Relaxed structures: Ta2Nb4CN5

One point defect at a time was put into Ta2Nb4CN5: C-on-N antisite (next to 5 Nb and 1 Ta); Nb vacancy (next to 6 N). The perfect cell has 36 atoms. Its lattice was held, and the atoms relaxed.

Ta2Nb4CN5 (C2/m), relaxed in PBEsol:
{"group": "C2/m", "cell": {"a": 12.115, "b": 2.976, "c": 7.525, "beta": 111.66}, "sites": [["C", "2d", 0, 0.5, 0.5], ["N", "2a", 0, 0, 0], ["N", "4i", 0.1671, 0.5, 0.3335], ["N", "4i", 0.1674, 0, 0.8339], ["Nb", "4i", 0.0284, 0.5, 0.8063], ["Nb", "4i", 0.1937, 0, 0.1384], ["Ta", "4i", 0.1376, 0, 0.5297]]}

A neutral C-on-N antisite (next to 5 Nb and 1 Ta) in Ta2Nb4CN5 (C2/m), 36-atom cell, relaxed in r2SCAN:
36
Lattice="-2.8769 0 7.0169 6.1163 -4.4804 0.0287 6.1163 4.4804 0.0287" pbc="T T T"
N 6.111 -1.493 0.032
N 0.005 -0.006 0.009
N 6.121 1.499 0.038
Nb 8.096 -1.493 1.007
Nb 1.973 -0.003 0.985
Nb 8.089 1.497 1.013
N 3.592 -1.493 1.182
N 9.71 0.006 1.222
N 3.593 1.487 1.194
Nb 5.214 -2.989 1.385
Nb 5.214 0.002 1.385
Nb 5.211 2.987 1.39
N 1.085 -1.493 2.355
N 7.201 0.014 2.384
N 1.085 1.479 2.355
Ta 3.083 -1.493 3.314
Ta 9.196 0.002 3.348
Ta 3.08 1.492 3.319
C 4.674 -2.991 3.529
C 4.674 0.004 3.529
C 4.674 2.987 3.538
Ta 0.153 -0.004 3.725
Ta 6.259 -1.493 3.761
Ta 6.27 1.497 3.753
N 8.278 -1.493 4.717
N 2.15 -0.006 4.68
N 8.266 1.499 4.709
Nb 4.156 -2.986 5.684
Nb 4.156 -0.001 5.684
Nb 4.142 2.987 5.689
C 5.766 -1.493 5.896
N -0.349 -0.011 5.861
N 5.767 1.505 5.89
Nb 1.272 -1.493 6.059
Nb 7.375 -0.002 6.095
Nb 1.259 1.495 6.067

A neutral C-on-N antisite (next to 5 Nb and 1 Ta) in Ta2Nb4CN5 (C2/m), 36-atom cell, relaxed in PBEsol:
36
Lattice="-2.83 0 6.9721 6.0573 -4.4643 0.0453 6.0573 4.4643 0.0453" pbc="T T T"
N 6.052 -1.488 0.049
N 0.005 -0.006 0.009
N 6.062 1.494 0.054
Nb 8.021 -1.488 1.025
Nb 1.958 -0.003 0.983
Nb 8.015 1.491 1.028
N 3.563 -1.488 1.185
N 9.62 0.005 1.24
N 3.563 1.483 1.195
Nb 5.168 -2.978 1.391
Nb 5.168 0.001 1.391
Nb 5.164 2.976 1.395
N 1.08 -1.488 2.34
N 1.08 1.474 2.34
N 7.137 0.014 2.385
Ta 3.059 -1.488 3.307
Ta 3.055 1.487 3.313
Ta 9.112 0.001 3.358
C 4.639 -2.98 3.524
C 4.639 0.004 3.524
C 4.639 2.976 3.532
Ta 0.166 -0.003 3.704
Ta 6.223 1.491 3.749
Ta 6.216 -1.488 3.754
N 2.143 -0.006 4.668
N 8.2 1.494 4.713
N 2.154 2.976 4.676
Nb 4.129 -2.976 5.666
Nb 4.129 0 5.666
Nb 4.117 2.976 5.672
N -0.332 -0.009 5.83
C 5.725 -1.488 5.881
N 5.725 1.498 5.875
Nb 1.276 -1.488 6.033
Nb 1.264 1.489 6.039
Nb 7.321 -0.001 6.084

A neutral Nb vacancy (next to 6 N) in Ta2Nb4CN5 (C2/m), 36-atom cell, relaxed in r2SCAN:
35
Lattice="-2.8769 0 7.0169 6.1163 -4.4804 0.0287 6.1163 4.4804 0.0287" pbc="T T T"
N 0.053 0 0.078
Nb 8.134 -1.479 0.98
Nb 1.984 0 0.988
Nb 8.134 1.479 0.98
N 3.607 -1.502 1.169
N 3.607 1.502 1.169
N 9.71 0 1.309
Nb 5.207 -3.03 1.389
Nb 5.224 0 1.386
Nb 5.207 3.03 1.389
N 7.2 -2.977 2.377
N 7.199 0 2.39
N 7.2 2.977 2.377
Ta 3.092 -1.486 3.302
Ta 3.092 1.486 3.302
Ta 9.146 0 3.391
C 4.673 -2.989 3.539
C 4.709 0 3.541
C 4.673 2.989 3.539
Ta 0.159 0 3.732
Ta 6.273 -1.529 3.794
Ta 6.273 1.529 3.794
N 2.145 -2.902 4.635
N 2.145 2.902 4.635
N 2.167 0 4.702
Nb 4.077 -3.005 5.708
Nb 4.211 0 5.679
Nb 4.077 3.005 5.708
N 5.716 -1.588 5.864
N -0.357 0 5.869
N 5.716 1.588 5.864
Nb 1.26 -1.503 6.028
Nb 1.26 1.503 6.028
N 3.246 -1.489 7.043
N 3.246 1.489 7.043

A neutral Nb vacancy (next to 6 N) in Ta2Nb4CN5 (C2/m), 36-atom cell, relaxed in PBEsol:
35
Lattice="-2.83 0 6.9721 6.0573 -4.4643 0.0453 6.0573 4.4643 0.0453" pbc="T T T"
N 6.066 -1.481 0.045
N 6.066 1.481 0.045
N 0.051 0 0.07
Nb 8.059 -1.476 0.997
Nb 1.969 0 0.988
Nb 8.059 1.476 0.997
N 3.575 -1.493 1.176
N 3.575 1.493 1.176
N 9.617 0 1.32
Nb 5.157 -3.016 1.386
Nb 5.175 0 1.392
Nb 5.157 3.016 1.386
N 7.139 -2.966 2.377
N 7.136 0 2.384
N 7.139 2.966 2.377
Ta 3.068 -1.481 3.299
Ta 3.068 1.481 3.299
Ta 9.064 0 3.401
C 4.637 -2.979 3.534
C 4.668 0 3.532
C 4.637 2.979 3.534
Ta 0.17 0 3.708
Ta 6.229 -1.513 3.787
Ta 6.229 1.513 3.787
N 2.139 -2.902 4.629
N 2.139 2.902 4.629
N 2.16 0 4.688
Nb 4.053 -2.993 5.692
Nb 4.183 0 5.661
Nb 4.053 2.993 5.692
N -0.342 0 5.836
N 5.676 -1.574 5.853
N 5.676 1.574 5.853
Nb 1.266 -1.505 6.008
Nb 1.266 1.505 6.008
